Relaxed structures: CuAl3

In CuAl3, every Cu atom was replaced by Ti or Ag. Each began in the structure of CuAl3, and the atoms and the lattice relaxed within its symmetry.

CuAl3 (Cmmm), relaxed in WC (Quantum ESPRESSO):
{"group": "Cmmm", "cell": {"a": 5.437, "b": 7.763, "c": 2.78}, "sites": [["Al", "2c", 0, 0.5, 0.5], ["Al", "4e", 0.25, 0.25, 0], ["Cu", "2d", 0, 0, 0.5]]}

TiAl3 (Cmmm), relaxed in WC (Quantum ESPRESSO):
{"group": "Cmmm", "cell": {"a": 5.458, "b": 8.201, "c": 2.844}, "sites": [["Al", "2c", 0, 0.5, 0.5], ["Al", "4e", 0.25, 0.25, 0], ["Ti", "2d", 0, 0, 0.5]]}

TiAl3 (Cmmm), relaxed in r2SCAN (our DFT code):
{"group": "Cmmm", "cell": {"a": 5.469, "b": 8.225, "c": 2.839}, "sites": [["Al", "2c", 0, 0.5, 0.5], ["Al", "4e", 0.25, 0.25, 0], ["Ti", "2d", 0, 0, 0.5]]}

AgAl3 (Cmmm), relaxed in WC (Quantum ESPRESSO):
{"group": "Cmmm", "cell": {"a": 5.659, "b": 8.072, "c": 2.864}, "sites": [["Ag", "2d", 0, 0, 0.5], ["Al", "2c", 0, 0.5, 0.5], ["Al", "4e", 0.25, 0.25, 0]]}

TiAl3 (Cmmm), held on the lattice of CuAl3, relaxed in PBEsol (our DFT code):
{"group": "Cmmm", "cell": {"a": 5.442, "b": 7.767, "c": 2.782}, "sites": [["Al", "2c", 0, 0.5, 0.5], ["Al", "4e", 0.25, 0.25, 0], ["Ti", "2d", 0, 0, 0.5]]}

TiAl3 (Cmmm), held on the lattice of CuAl3, relaxed in WC (Quantum ESPRESSO):
{"group": "Cmmm", "cell": {"a": 5.437, "b": 7.762, "c": 2.782}, "sites": [["Al", "2c", 0, 0.5, 0.5], ["Al", "4e", 0.25, 0.25, 0], ["Ti", "2d", 0, 0, 0.5]]}

TiAl3 (Cmmm), held on the lattice of CuAl3, relaxed in r2SCAN (our DFT code):
{"group": "Cmmm", "cell": {"a": 5.44, "b": 7.763, "c": 2.778}, "sites": [["Al", "2c", 0, 0.5, 0.5], ["Al", "4e", 0.25, 0.25, 0], ["Ti", "2d", 0, 0, 0.5]]}

TiAl3 (Cmmm), held on the lattice of CuAl3, relaxed in PBE (CP2K):
{"group": "Cmmm", "cell": {"a": 5.502, "b": 7.85, "c": 2.8}, "sites": [["Al", "2c", 0, 0.5, 0.5], ["Al", "4e", 0.25, 0.25, 0], ["Ti", "2d", 0, 0, 0.5]]}
